Tetragonal Sr3Nb2SnO9 from first principles

Sr3Nb2SnO9 was built from Pb3Ti2SnO9 (P4/mmm; itself made from PbTiO3 by substitution) by replacing Pb by Sr, then replacing Ti by Nb.

We optimised the atoms and lattice with plane-wave PBEsol in VASP, keeping the symmetry. For comparison we relaxed it with the machine-learned potential SevenNet-l3i5.

Computing times, on virtual CPUs of a shared server
Method | k-points | One run
PBEsol (VASP) | 8×8×3 | 4.1 min on 2 CPUs
SCAN (VASP) | 8×8×3 | 6.4 min on 4 CPUs
SevenNet-l3i5 | n/a | under 1 s on 1 CPU
One run is the wall time to compute the 15-atom cell from scratch, at fixed geometry with those k-points, plus any analysis of its bands, orbitals and charges, which differs between methods.

A machine-learned potential finds that this structure, once disturbed, distorts and gains at least 7 meV per atom. The density of states is a broadened average over interpolated bands, and can be 20% or more from the value at the Fermi level itself.

data_Sr3Nb2SnO9
_symmetry_space_group_name_H-M 'P4/mmm'
_symmetry_Int_Tables_number 123
_cell_length_a 4.027
_cell_length_b 4.027
_cell_length_c 12.16
_cell_angle_alpha 90
_cell_angle_beta 90
_cell_angle_gamma 90
loop_
_atom_site_label
_atom_site_fract_x
_atom_site_fract_y
_atom_site_fract_z
O1 0 0.5 0
O2 0.5 0.5 0.168
O3 0 0.5 0.3357
O4 0.5 0.5 0.5
Nb1 0.5 0.5 0.3366
Sn1 0.5 0.5 0
Sr1 0 0 0.167
Sr2 0 0 0.5

Property | PBEsol | SevenNet-l3i5
Formation energy (eV/atom) | −2.742 | −2.556
Volume per atom (Å³) | 13.14 | 13.83
Bulk modulus (GPa) | n/a | 156
Density of states within 0.4 eV of E_F (states/eV per atom) | 0.18 | n/a

It has no band gap in PBEsol, and the states at the Fermi level are mainly Nb d.

At 0 K, SevenNet-l3i5 finds it unstable, with imaginary vibration in a supercell of 60 atoms (down to 183i cm⁻¹).